Relaxed structures: TiAl2

In TiAl2, one Ti atom in 12 was replaced by Na or Ru. All runs used one cell of 36 atoms, in which the atoms and the lattice relaxed.

Na substituting for Ti in TiAl2 (Cmmm), 1 in 12, relaxed in r2SCAN:
{"group": "Amm2", "cell": {"a": 8.01, "b": 11.818, "c": 12.11}, "sites": [["Al", "2a", 0, 0, 0.3351], ["Al", "2b", 0.5, 0, 0.3346], ["Al", "4c", 0.2493, 0, 0.1612], ["Al", "4c", 0.2528, 0, 0.8344], ["Al", "4c", 0.2566, 0, 0.5031], ["Al", "4d", 0, 0.1671, 0.8334], ["Al", "4e", 0.5, 0.1666, 0.834], ["Al", "8f", 0.2494, 0.1659, 0.0062], ["Al", "8f", 0.2498, 0.1671, 0.3333], ["Al", "8f", 0.2565, 0.1701, 0.6615], ["Na", "2a", 0, 0, 0.6688], ["Ti", "2a", 0, 0, 0.987], ["Ti", "2b", 0.5, 0, 0.6779], ["Ti", "2b", 0.5, 0, 0.9931], ["Ti", "4d", 0, 0.1664, 0.1773], ["Ti", "4d", 0, 0.1676, 0.4886], ["Ti", "4e", 0.5, 0.1631, 0.1774], ["Ti", "4e", 0.5, 0.1687, 0.4904]]}

Na substituting for Ti in TiAl2 (Cmmm), 1 in 12, relaxed in PBEsol:
{"group": "Amm2", "cell": {"a": 7.973, "b": 11.787, "c": 12.082}, "sites": [["Al", "2a", 0, 0, 0.3355], ["Al", "2b", 0.5, 0, 0.3347], ["Al", "4c", 0.2493, 0, 0.161], ["Al", "4c", 0.2529, 0, 0.8343], ["Al", "4c", 0.2571, 0, 0.5036], ["Al", "4d", 0, 0.167, 0.8332], ["Al", "4e", 0.5, 0.1666, 0.8339], ["Al", "8f", 0.2496, 0.1658, 0.0065], ["Al", "8f", 0.2499, 0.167, 0.3334], ["Al", "8f", 0.2566, 0.1702, 0.6612], ["Na", "2a", 0, 0, 0.6685], ["Ti", "2a", 0, 0, 0.987], ["Ti", "2b", 0.5, 0, 0.678], ["Ti", "2b", 0.5, 0, 0.9928], ["Ti", "4d", 0, 0.166, 0.1774], ["Ti", "4d", 0, 0.168, 0.4884], ["Ti", "4e", 0.5, 0.1628, 0.1776], ["Ti", "4e", 0.5, 0.1689, 0.4902]]}

Na substituting for Ti in TiAl2 (Cmmm), 1 in 12, relaxed in HSE06:
{"group": "Amm2", "cell": {"a": 8.03, "b": 11.789, "c": 12.086}, "sites": [["Al", "2a", 0, 0, 0.3348], ["Al", "2b", 0.5, 0, 0.3344], ["Al", "4c", 0.2491, 0, 0.1604], ["Al", "4c", 0.2528, 0, 0.8348], ["Al", "4c", 0.2562, 0, 0.5039], ["Al", "4d", 0, 0.1674, 0.8333], ["Al", "4e", 0.5, 0.1668, 0.8345], ["Al", "8f", 0.2491, 0.166, 0.0065], ["Al", "8f", 0.2494, 0.167, 0.3332], ["Al", "8f", 0.257, 0.1702, 0.6611], ["Na", "2a", 0, 0, 0.6696], ["Ti", "2a", 0, 0, 0.9859], ["Ti", "2b", 0.5, 0, 0.6782], ["Ti", "2b", 0.5, 0, 0.9943], ["Ti", "4d", 0, 0.1672, 0.1767], ["Ti", "4d", 0, 0.1675, 0.4886], ["Ti", "4e", 0.5, 0.163, 0.1766], ["Ti", "4e", 0.5, 0.1684, 0.491]]}

Ru substituting for Ti in TiAl2 (Cmmm), 1 in 12, relaxed in r2SCAN:
{"group": "Amm2", "cell": {"a": 7.885, "b": 11.79, "c": 12.079}, "sites": [["Al", "2a", 0, 0, 0.3351], ["Al", "2b", 0.5, 0, 0.3338], ["Al", "4c", 0.2438, 0, 0.5078], ["Al", "4c", 0.2501, 0, 0.8321], ["Al", "4c", 0.2517, 0, 0.1608], ["Al", "4d", 0, 0.1666, 0.8305], ["Al", "4e", 0.5, 0.1668, 0.8321], ["Al", "8f", 0.2421, 0.1649, 0.6596], ["Al", "8f", 0.2494, 0.1675, 0.3327], ["Al", "8f", 0.2498, 0.1673, 0.0052], ["Ru", "2a", 0, 0, 0.699], ["Ti", "2a", 0, 0, 0.9889], ["Ti", "2b", 0.5, 0, 0.6759], ["Ti", "2b", 0.5, 0, 0.9894], ["Ti", "4d", 0, 0.1619, 0.1762], ["Ti", "4d", 0, 0.1686, 0.4875], ["Ti", "4e", 0.5, 0.1648, 0.4906], ["Ti", "4e", 0.5, 0.1662, 0.1764]]}

Ru substituting for Ti in TiAl2 (Cmmm), 1 in 12, relaxed in PBEsol:
{"group": "Amm2", "cell": {"a": 7.85, "b": 11.755, "c": 12.057}, "sites": [["Al", "2a", 0, 0, 0.3354], ["Al", "2b", 0.5, 0, 0.3339], ["Al", "4c", 0.2438, 0, 0.5082], ["Al", "4c", 0.2505, 0, 0.8322], ["Al", "4c", 0.252, 0, 0.1604], ["Al", "4d", 0, 0.1668, 0.8306], ["Al", "4e", 0.5, 0.1668, 0.832], ["Al", "8f", 0.2421, 0.165, 0.6593], ["Al", "8f", 0.2496, 0.1674, 0.3326], ["Al", "8f", 0.2499, 0.1673, 0.0056], ["Ru", "2a", 0, 0, 0.6985], ["Ti", "2a", 0, 0, 0.9888], ["Ti", "2b", 0.5, 0, 0.6758], ["Ti", "2b", 0.5, 0, 0.989], ["Ti", "4d", 0, 0.1614, 0.1764], ["Ti", "4d", 0, 0.1686, 0.4874], ["Ti", "4e", 0.5, 0.1647, 0.4905], ["Ti", "4e", 0.5, 0.1662, 0.1766]]}

Ru substituting for Ti in TiAl2 (Cmmm), 1 in 12, relaxed in HSE06:
{"group": "Amm2", "cell": {"a": 7.891, "b": 11.774, "c": 12.065}, "sites": [["Al", "2a", 0, 0, 0.335], ["Al", "2b", 0.5, 0, 0.334], ["Al", "4c", 0.2432, 0, 0.5081], ["Al", "4c", 0.2502, 0, 0.8323], ["Al", "4c", 0.2514, 0, 0.1605], ["Al", "4d", 0, 0.1666, 0.8306], ["Al", "4e", 0.5, 0.1667, 0.8317], ["Al", "8f", 0.2407, 0.1648, 0.6587], ["Al", "8f", 0.2492, 0.1676, 0.3325], ["Al", "8f", 0.2498, 0.1674, 0.0057], ["Ru", "2a", 0, 0, 0.702], ["Ti", "2a", 0, 0, 0.9895], ["Ti", "2b", 0.5, 0, 0.6758], ["Ti", "2b", 0.5, 0, 0.9899], ["Ti", "4d", 0, 0.1616, 0.1758], ["Ti", "4d", 0, 0.169, 0.4871], ["Ti", "4e", 0.5, 0.1648, 0.4909], ["Ti", "4e", 0.5, 0.166, 0.176]]}
